Relaxed structures: Sc3Zn4Al2

Films of Sc3Zn4Al2 were cut with (001) or (110) faces. Each has the bulk's composition, and bare surfaces. Indices refer to the conventional cell of the ordered crystal (C2/m). On the hexagonal axes of the simpler crystal in which Al and Zn aren't told apart, (001) is of the type {10-11} and (110) is of the type {21-31}. The in-plane lattice was held at the bulk's, and all atoms relaxed.

Sc3Zn4Al2 (C2/m), relaxed in r2SCAN+D3(BJ)-ATM:
{"group": "C2/m", "cell": {"a": 9.872, "b": 4.32, "c": 8.168, "beta": 116.5}, "sites": [["Al", "4i", 0.1124, 0.5, 0.2779], ["Sc", "2a", 0, 0, 0], ["Sc", "4i", 0.165, 0.5, 0.6718], ["Zn", "4i", 0.0724, 0, 0.4084], ["Zn", "4i", 0.208, 0.5, 0.0387]]}

The (001) surface of Sc3Zn4Al2 (C2/m), 14.5 Å film, relaxed in r2SCAN:
18
Lattice="5.4127 0.0085 0 -1.7427 3.97 0 0 0 26.1785" pbc="T T F"
Zn 1.14 2.868 6.866
Sc 3.708 1.628 6.958
Al 1.008 0.442 7.43
Zn 2.801 3.597 8.937
Sc 0.01 2.372 9.526
Zn 2.698 1.184 9.58
Al 1.244 0.546 11.542
Sc 2.207 3.336 11.764
Zn -0.432 2.178 12.506
Zn 2.967 1.302 13.672
Sc 0.328 0.144 14.415
Al 1.29 2.934 14.636
Zn -0.163 2.296 16.598
Sc 2.524 1.108 16.652
Zn 3.403 3.861 17.241
Al 1.526 3.038 18.749
Sc 4.239 1.861 19.22
Zn 1.394 0.612 19.312

The (001) surface of Sc3Zn4Al2 (C2/m), 14.5 Å film, relaxed in PBEsol:
18
Lattice="5.3726 0 0 -1.736 3.9547 0 0 0 26.1785" pbc="T T F"
Zn 1.192 2.882 6.923
Sc 3.73 1.637 7.02
Al 1.044 0.458 7.477
Zn 2.826 3.599 8.994
Sc 0.059 2.384 9.55
Zn 2.731 1.199 9.634
Al 1.241 0.545 11.549
Sc 2.191 3.32 11.787
Zn -0.443 2.164 12.489
Zn 2.953 1.296 13.689
Sc 0.319 0.14 14.391
Al 1.269 2.916 14.63
Zn -0.221 2.261 16.544
Sc 2.451 1.076 16.628
Zn 3.321 3.816 17.184
Al 1.466 3.002 18.701
Sc 4.153 1.823 19.158
Zn 1.318 0.579 19.255

The (001) surface of Sc3Zn4Al2 (C2/m), 14.5 Å film, relaxed in r2SCAN+D3(BJ)-ATM:
18
Lattice="5.388 0.0064 0 -1.7363 3.9553 0 0 0 26.1785" pbc="T T F"
Zn 1.147 2.862 6.891
Sc 3.704 1.626 6.977
Al 1.012 0.444 7.454
Zn 2.799 3.588 8.964
Sc 0.02 2.367 9.542
Zn 2.696 1.183 9.6
Al 1.239 0.544 11.548
Sc 2.196 3.323 11.771
Zn -0.433 2.169 12.505
Zn 2.954 1.297 13.673
Sc 0.325 0.143 14.407
Al 1.282 2.922 14.631
Sc 2.502 1.098 16.637
Zn -0.174 2.282 16.578
Zn 3.374 3.84 17.214
Al 1.509 3.021 18.724
Sc 4.206 1.846 19.202
Zn 1.374 0.603 19.287

The (110) surface of Sc3Zn4Al2 (C2/m), 7.7 Å film, relaxed in r2SCAN:
18
Lattice="5.4127 -0.0239 0 -2.0419 7.5023 0 0 0 19.8778" pbc="T T F"
Al 0.597 1.686 6.75
Sc 1.897 4.372 7.022
Zn 2.259 7.331 6.99
Zn -0.812 3.658 7.588
Sc -0.489 6.577 7.787
Zn 2.859 1.802 7.969
Zn 2.261 6.244 9.22
Al 0.491 4.481 9.648
Sc 0.045 1.452 9.695
Al 2.724 0.604 10.23
Sc 3.171 3.633 10.183
Zn -1.087 6.343 10.658
Zn 0.357 3.283 11.909
Sc 1.663 6.01 12.091
Zn 4.028 1.427 12.29
Sc 1.319 0.713 12.856
Zn -1.085 5.256 12.888
Al 2.618 3.399 13.128

The (110) surface of Sc3Zn4Al2 (C2/m), 7.7 Å film, relaxed in PBEsol:
18
Lattice="5.3726 0 0 -1.994 7.421 0 0 0 19.8778" pbc="T T F"
Al 0.585 1.677 6.755
Sc 1.886 4.35 7.029
Zn 2.247 7.274 6.991
Zn -0.812 3.636 7.602
Sc -0.462 6.518 7.809
Zn 2.825 1.814 7.989
Zn 2.278 6.184 9.213
Al 0.512 4.431 9.643
Sc 0.041 1.437 9.691
Al 2.702 0.619 10.235
Sc 3.173 3.613 10.187
Zn -1.058 6.287 10.665
Zn 0.389 3.236 11.889
Sc 1.682 5.953 12.069
Zn 4.026 1.414 12.276
Sc 1.328 0.7 12.849
Zn -1.027 5.197 12.887
Al 2.629 3.373 13.123

The (110) surface of Sc3Zn4Al2 (C2/m), 7.7 Å film, relaxed in r2SCAN+D3(BJ)-ATM:
18
Lattice="5.388 -0.0181 0 -2.0247 7.4615 0 0 0 19.8778" pbc="T T F"
Al 0.591 1.678 6.739
Sc 1.887 4.356 7.014
Zn 2.242 7.303 6.991
Zn -0.814 3.636 7.596
Sc -0.491 6.541 7.788
Zn 2.827 1.801 7.99
Zn 2.258 6.214 9.218
Al 0.497 4.46 9.642
Sc 0.043 1.446 9.68
Al 2.709 0.602 10.236
Sc 3.163 3.616 10.198
Zn -1.077 6.31 10.66
Zn 0.379 3.261 11.888
Sc 1.673 5.983 12.09
Zn 4.02 1.426 12.282
Sc 1.319 0.706 12.864
Zn -1.061 5.221 12.886
Al 2.615 3.385 13.138
